Relaxed structures: Bi4S3Te3

One point defect at a time was put into Bi4S3Te3: S vacancy (6-fold site); S-on-Te antisite (3-fold site); Bi vacancy (site 1 of 2). The perfect cell has 30 atoms. Its lattice was held, and the atoms relaxed.

Bi4S3Te3 (P-1), relaxed in PBE+D3(BJ):
{"group": "P-1", "cell": {"a": 4.2, "b": 7.278, "c": 10.002, "alpha": 96.15, "beta": 102.12, "gamma": 90.0}, "sites": [["Bi", "2i", 0.0949, 0.6735, 0.1899], ["Bi", "2i", 0.3959, 0.7881, 0.7917], ["S", "1e", 0.5, 0.5, 0], ["S", "2i", 0.1751, 0.3883, 0.3507], ["Te", "1a", 0, 0, 0], ["Te", "2i", 0.3137, 0.1218, 0.6266]]}

A neutral S vacancy (6-fold site) in Bi4S3Te3 (P-1), 30-atom cell, relaxed in PBE+D3(BJ):
{"group": "P-1", "cell": {"a": 8.403, "b": 10.002, "c": 11.115, "alpha": 103.23, "beta": 100.91, "gamma": 90.7}, "sites": [["Bi", "2i", 0.0609, 0.2078, 0.2718], ["Bi", "2i", 0.0848, 0.8135, 0.4105], ["Bi", "2i", 0.2588, 0.1879, 0.926], ["Bi", "2i", 0.2768, 0.7881, 0.0565], ["Bi", "2i", 0.3926, 0.2061, 0.6039], ["Bi", "2i", 0.4165, 0.8078, 0.7511], ["S", "2i", 0.1321, 0.3485, 0.5214], ["S", "2i", 0.1677, 0.9988, 0.6686], ["S", "2i", 0.1978, 0.6432, 0.8112], ["S", "2i", 0.4659, 0.3522, 0.8548], ["Te", "1a", 0, 0, 0], ["Te", "2i", 0.0202, 0.6309, 0.1447], ["Te", "2i", 0.3091, 0.3774, 0.1891], ["Te", "2i", 0.3351, 0.0019, 0.3309], ["Te", "2i", 0.357, 0.6291, 0.4796]]}

A neutral S-on-Te antisite (3-fold site) in Bi4S3Te3 (P-1), 30-atom cell, relaxed in PBE+D3(BJ):
30
Lattice="0.8055 -4.2004 -7.2331 9.7791 2.1002 0.0116 -0.8055 -8.4009 7.2331" pbc="T T T"
Bi 8.417 -2.175 -4.902
S 3.943 -4.194 -4.438
S 0.43 -6.301 -3.604
S 10.052 -0.038 -3.55
S 6.651 -6.271 -2.832
S 6.653 -2.129 -2.798
Bi 2.159 -4.181 -2.359
Bi 2.108 -8.411 -2.348
Bi 7.9 -8.38 -1.556
Bi 7.9 -4.203 -1.524
Bi 7.909 -0.017 -1.47
Te 3.75 -10.549 -0.859
Te 3.746 -6.303 -0.87
Te 3.763 -2.044 -0.865
Te 9.763 -10.487 0.009
Te 9.764 -6.31 0.032
Te 0.022 -4.206 -0.012
Te 6.011 -8.429 0.869
Te 6.009 -4.173 0.875
S 6.394 -0.005 0.916
Bi 1.884 -10.507 1.523
Bi 1.853 -6.304 1.541
Bi 1.868 -2.089 1.538
Bi 7.632 -2.015 2.304
Bi 7.618 -6.312 2.375
S 3.106 -8.404 2.821
S 3.103 -4.202 2.825
S 9.334 -4.163 3.6
S 5.846 -6.306 4.455
Bi 1.283 -8.408 4.872

A neutral Bi vacancy (site 1 of 2) in Bi4S3Te3 (P-1), 30-atom cell, spin-polarized, relaxed in PBE+D3(BJ):
29
Lattice="0.8055 -4.2004 -7.2331 9.7791 2.1002 0.0116 -0.8055 -8.4009 7.2331" pbc="T T T"
Te 10.367 -2.102 -7.023
S 3.884 -4.186 -4.385
S 0.557 -6.203 -3.593
S 0.531 -2.106 -3.507
S 6.774 -2.129 -2.987
S 6.69 -6.235 -2.829
Bi 1.983 -4.315 -2.472
Bi 2.152 -8.389 -2.34
Bi 7.92 -4.082 -1.69
Bi 7.955 -0.151 -1.714
Bi 7.929 -8.452 -1.508
Te 3.731 -10.455 -0.832
Te 3.864 -6.334 -0.753
Te 4.038 -1.916 -0.704
Te 0.016 -8.359 -0.003
Te 0.042 -4.177 0.03
Te 5.801 -0.183 0.631
Te 5.946 -8.38 0.805
Te 6.089 -4.264 0.883
Bi 1.781 -10.465 1.53
Bi 1.91 -2.061 1.543
Bi 1.888 -6.343 1.606
Bi 7.65 -6.41 2.318
Bi 7.542 -2.109 2.281
S 3.125 -4.156 2.842
S 3.012 -8.389 2.93
S -0.348 -6.298 3.667
S 5.89 -6.328 4.405
Bi 1.154 -8.339 5.034
